Crystal record: TaAu2Pd (Pmmn)

TaAu2Pd was modelled from TaPt2Pd (Pmmn) by replacing Pt by Au.

Method
Structure relaxed by r2SCAN in the program VASP. Relaxed separately: PBEsol (VASP) and the machine-learned potential PET-OMat-S.

Computing times, on virtual CPUs of a shared Intel Xeon server
Method | k-points | One run
r2SCAN (VASP) | 8×6×7 | not given
PBEsol (VASP) | 8×6×7 | not given
MN12-L (VASP) | 8×6×7 | not given
LAK (VASP) | 8×6×7 | not given
PET-OMat-S | n/a | under 1 s on 1 CPU
PBEsol+DMFT (w2dynamics) | 8×8×6 | 12 min on 8 CPUs
One run is the wall time to compute the 8-atom cell from scratch, at fixed geometry with those k-points, plus any analysis of its bands, orbitals and charges, which differs between methods. DMFT's k-points and times are for primitive cells, which can have fewer atoms, and one run covers its bands and all the iterations of its loop.

Optical values are for the mean permittivity over polarisations, from direct transitions, broadened by 0.1 eV or more, and lack excitons, local fields and phonons. They have a k-mesh of their own (12×10×10), which can leave them a few per cent off. Free electrons have Gaussian fillings of 0.2 eV here, and an assumed damping of 0.1 eV. In tests on known metals, the reflectance of orange or red light was typically 5 points off, but up to 30 in coloured ones such as copper and gold. In tests on known crystals, the index and extinction at 193 nm were typically 0.1 off, and at times 0.6. The density of states is a broadened average over interpolated bands, and can be 20% or more from the value at the Fermi level itself.

Structure
The crystal is orthorhombic (Pmmn). Its primitive cell in POSCAR format:
TaAu2Pd
1.0
4.6756 0 0
0 5.844 0
0 0 4.8586
Pd Ta Au
2 2 4
Direct
0.5 0 0.1473
0 0.5 0.8527
0.5 0.5 0.1546
0 0 0.8454
0.5 0.2499 0.6639
0 0.2501 0.3361
0.5 0.7501 0.6639
0 0.7499 0.3361

Properties
Property | r2SCAN | PBEsol | PET-OMat-S
Formation energy (eV/atom) | −0.206 | −0.247 | −0.227
Volume per atom (Å³) | 16.59 | 16.21 | 16.90
Reflectance at 589 nm (%) | 47.0 | 49.2 | n/a
Refractive index at 589 nm | 3.72 | 4.06 | n/a
Extinction coefficient at 193 nm | 2.27 | 2.24 | n/a
Bulk modulus (GPa) | n/a | n/a | 188
Density of states at E_F (states/eV per atom) | 0.51 | 0.53 | n/a

It has no band gap in r2SCAN. The force field EAM has no result, as it relaxes the parent to another structure. Dynamical mean-field theory (PBEsol+DMFT in w2dynamics; U = 5.1 eV and J = 0.7 eV on Pd d) describes the paramagnet at 600 K. Such results depend on U and J. The paramagnet is a Fermi liquid. It has a mass enhancement of 1.0 and no large unscreened d moment.

Stability
At 0 K, PET-OMat-S finds no imaginary vibration in a supercell of 64 atoms.